Relaxed structures: Al2AsP

One point defect at a time was put into Al2AsP: As vacancy; P vacancy; As-on-P antisite. The perfect cell has 32 atoms. Its lattice was held, and the atoms relaxed.

A neutral As vacancy in Al2AsP (P-4m2), 32-atom cell, spin-polarized, relaxed in PBE (VASP):
{"group": "I-42m", "cell": {"a": 11.244, "c": 11.21}, "sites": [["Al", "8i", 0.1021, 0.1021, 0.866], ["Al", "8i", 0.1314, 0.1314, 0.3753], ["Al", "16j", 0.1243, 0.3713, 0.1295], ["As", "2b", 0, 0, 0.5], ["As", "4c", 0, 0.5, 0], ["As", "8i", 0.2352, 0.2352, 0.9969], ["P", "16j", 0.001, 0.2487, 0.2538]]}

A neutral P vacancy in Al2AsP (P-4m2), 32-atom cell, spin-polarized, relaxed in PBE (VASP):
{"group": "I-42m", "cell": {"a": 11.244, "c": 11.21}, "sites": [["Al", "8i", 0.1197, 0.1197, 0.3972], ["Al", "8i", 0.1241, 0.1241, 0.8766], ["Al", "16j", 0.1243, 0.3727, 0.1223], ["As", "16j", 0.001, 0.2459, 0.2565], ["P", "2a", 0, 0, 0], ["P", "4c", 0, 0.5, 0], ["P", "8i", 0.2479, 0.2479, 0.0011]]}

A neutral As-on-P antisite in Al2AsP (P-4m2), 32-atom cell, relaxed in PBE (VASP):
{"group": "I-42m", "cell": {"a": 11.244, "c": 11.21}, "sites": [["Al", "8i", 0.1244, 0.1244, 0.8796], ["Al", "8i", 0.1285, 0.1285, 0.3763], ["Al", "16j", 0.1246, 0.3752, 0.6199], ["As", "2b", 0, 0, 0.5], ["As", "16j", 0.0002, 0.251, 0.7509], ["P", "2a", 0, 0, 0], ["P", "4c", 0, 0.5, 0], ["P", "8i", 0.2488, 0.2488, 0.0001]]}
